Crystal record: Al5B2P2Sb5 (R3m)

Al5B2P2Sb5 was derived from Al5B2P2As5 (R3m; itself made from AlAs by substitution) by replacing As by Sb.

We optimised the atoms and lattice with plane-wave r2SCAN in our DFT code, keeping the symmetry. For comparison we relaxed it with PBEsol (our DFT code) and the machine-learned potential PET-MAD-S 1.6.

Computing times, on virtual CPUs of a shared AMD EPYC server
Method | k-points | One run
r2SCAN (our DFT code) | 9×9×9 | 3.2 min on 2 CPUs
r2SCAN (VASP) | 9×9×9 | not given
PBEsol (our DFT code) | 9×9×9 | 4.5 min on 1 CPU
mBEEF (VASP) | 9×9×9 | not given
r2SCAN+rVV10 (VASP) | 9×9×9 | not given
SCAN0 (VASP) | 5×5×5 | not given
HSE06 (our DFT code) | 9×9×9 | 3.2 min on 16 CPUs
PET-MAD-S 1.6 | n/a | under 1 s on 1 CPU
One run is the wall time to compute the 14-atom cell from scratch, at fixed geometry with those k-points, plus any analysis of its bands, orbitals and charges, which differs between methods.

A machine-learned potential finds that this structure, once disturbed, distorts and gains at least 52 meV per atom. The formation energy's elemental references include orthorhombic P.

data_Al5B2P2Sb5
_symmetry_space_group_name_H-M 'R3m'
_symmetry_Int_Tables_number 160
_cell_length_a 4.058
_cell_length_b 4.058
_cell_length_c 70.287
_cell_angle_alpha 90
_cell_angle_beta 90
_cell_angle_gamma 120
loop_
_atom_site_label
_atom_site_fract_x
_atom_site_fract_y
_atom_site_fract_z
B1 0 0 0.5647
B2 0 0 0.8561
Al1 0 0 0.9987
Al2 0 0 0.2792
Al3 0 0 0.1481
Al4 0 0 0.4377
Al5 0 0 0.7182
P1 0 0 0.1817
P2 0 0 0.4713
Sb1 0 0 0.3168
Sb2 0 0 0.5973
Sb3 0 0 0.8883
Sb4 0 0 0.7557
Sb5 0 0 0.0363

At 0 K, PET-MAD-S 1.6 finds it unstable, with imaginary vibration in a supercell of 56 atoms (down to 89i cm⁻¹). In r2SCAN it is unstable against its elements.

Property | Method and value
Formation energy (eV/atom) | r2SCAN gives 0.028, PBEsol gives 0.139, PET-MAD-S 1.6 gives 0.020
Volume per atom (Å³) | r2SCAN gives 23.86, PBEsol gives 23.51, PET-MAD-S 1.6 gives 23.76
Bulk modulus (GPa) | PET-MAD-S 1.6 gives 65

It has no band gap in r2SCAN. It has none in HSE06 either. SCAN0 typically makes a semiconductor's gap 0.7 eV too wide. The hybrid SCAN0 in the program VASP disagrees on the band gap, giving 0.49 eV.